Relaxed structures: RuPtCu2Al8

Biaxial strain was applied to RuPtCu2Al8 in the (001) plane. Positive strain is tensile. Indices refer to the conventional cell of the ordered crystal (C2). On the tetragonal axes of the simpler crystal in which Ru and Pt aren't told apart, (001) is of the type {101}. The atoms and the rest of the lattice relaxed, so that the only stress is the imposed one.

RuPtCu2Al8 (C2), -0.5% biaxial strain in the (001) plane, relaxed in PBE (VASP):
{"group": "C2", "cell": {"a": 7.901, "b": 6.014, "c": 7.952, "beta": 101.04}, "sites": [["Al", "4c", 0.0434, 0.709, 0.2032], ["Al", "4c", 0.0455, 0.2209, 0.7112], ["Al", "4c", 0.2036, 0.5317, 0.5442], ["Al", "4c", 0.2086, 0.0381, 0.0431], ["Cu", "4c", 0.2498, 0.8744, 0.7487], ["Pt", "2b", 0, 0.8794, 0.5], ["Ru", "2a", 0, 0.3723, 0]]}

RuPtCu2Al8 (C2), +0.5% biaxial strain in the (001) plane, relaxed in PBE (VASP):
{"group": "C2", "cell": {"a": 7.98, "b": 6.075, "c": 7.85, "beta": 100.96}, "sites": [["Al", "4c", 0.0425, 0.7084, 0.2008], ["Al", "4c", 0.0449, 0.2203, 0.7083], ["Al", "4c", 0.2056, 0.5334, 0.5456], ["Al", "4c", 0.2096, 0.0387, 0.0444], ["Cu", "4c", 0.2498, 0.3753, 0.2512], ["Pt", "2b", 0, 0.8772, 0.5], ["Ru", "2a", 0, 0.3708, 0]]}

RuPtCu2Al8 (C2), +1% biaxial strain in the (001) plane, relaxed in PBE (VASP):
{"group": "C2", "cell": {"a": 8.02, "b": 6.105, "c": 7.798, "beta": 100.91}, "sites": [["Al", "4c", 0.042, 0.708, 0.1998], ["Al", "4c", 0.0446, 0.2197, 0.7069], ["Al", "4c", 0.2065, 0.534, 0.5464], ["Al", "4c", 0.2099, 0.0394, 0.045], ["Cu", "4c", 0.2496, 0.3758, 0.2512], ["Pt", "2b", 0, 0.8758, 0.5], ["Ru", "2a", 0, 0.3704, 0]]}

RuPtCu2Al8 (C2), +1% biaxial strain in the (001) plane, other dimensions held, relaxed in PBE (VASP):
{"group": "C2", "cell": {"a": 8.02, "b": 6.105, "c": 7.903, "beta": 101.1}, "sites": [["Al", "4c", 0.0424, 0.7078, 0.2013], ["Al", "4c", 0.0447, 0.2201, 0.7089], ["Al", "4c", 0.2057, 0.5333, 0.5455], ["Al", "4c", 0.2099, 0.0395, 0.0439], ["Cu", "4c", 0.2499, 0.3751, 0.2513], ["Pt", "2b", 0, 0.8774, 0.5], ["Ru", "2a", 0, 0.3711, 0]]}
